Relaxed structures: In2AsSb

In In2AsSb, a fraction x of the In atoms was replaced by Ga. Every composition used one cell of 8 atoms with 4 of these sites, and the atoms and the lattice relaxed.

In2AsSb (P-4m2), relaxed in revPBE+D3(BJ) (CP2K):
{"group": "P-4m2", "cell": {"a": 4.462, "c": 6.321}, "sites": [["As", "1d", 0, 0, 0.5], ["In", "2g", 0, 0.5, 0.2667], ["Sb", "1b", 0.5, 0.5, 0]]}

In3GaAs2Sb2 (Fmm2), relaxed in r2SCAN (our DFT code):
{"group": "Fmm2", "cell": {"a": 8.779, "b": 8.831, "c": 12.455}, "sites": [["As", "8d", 0.2379, 0, 0.0043], ["Ga", "4a", 0, 0, 0.1156], ["In", "4a", 0, 0, 0.6183], ["In", "8b", 0.25, 0.25, 0.3839], ["Sb", "8c", 0, 0.2373, 0.2448]]}

InGaAsSb (Pmm2), relaxed in PBE (our DFT code):
{"group": "Pmm2", "cell": {"a": 4.355, "b": 4.391, "c": 6.236}, "sites": [["As", "1a", 0, 0, 0.4833], ["Ga", "1c", 0.5, 0, 0.2653], ["In", "1b", 0, 0.5, 0.732], ["Sb", "1d", 0.5, 0.5, 0.0194]]}

InGaAsSb (Pmm2), relaxed in revPBE+D3(BJ) (CP2K):
{"group": "Pmm2", "cell": {"a": 4.28, "b": 4.323, "c": 6.142}, "sites": [["As", "1a", 0, 0, 0.4829], ["Ga", "1c", 0.5, 0, 0.2653], ["In", "1b", 0, 0.5, 0.7319], ["Sb", "1d", 0.5, 0.5, 0.0199]]}

Ga2AsSb (P-4m2), relaxed in PBE (our DFT code):
{"group": "P-4m2", "cell": {"a": 4.23, "c": 5.993}, "sites": [["As", "1d", 0, 0, 0.5], ["Ga", "2g", 0, 0.5, 0.267], ["Sb", "1b", 0.5, 0.5, 0]]}
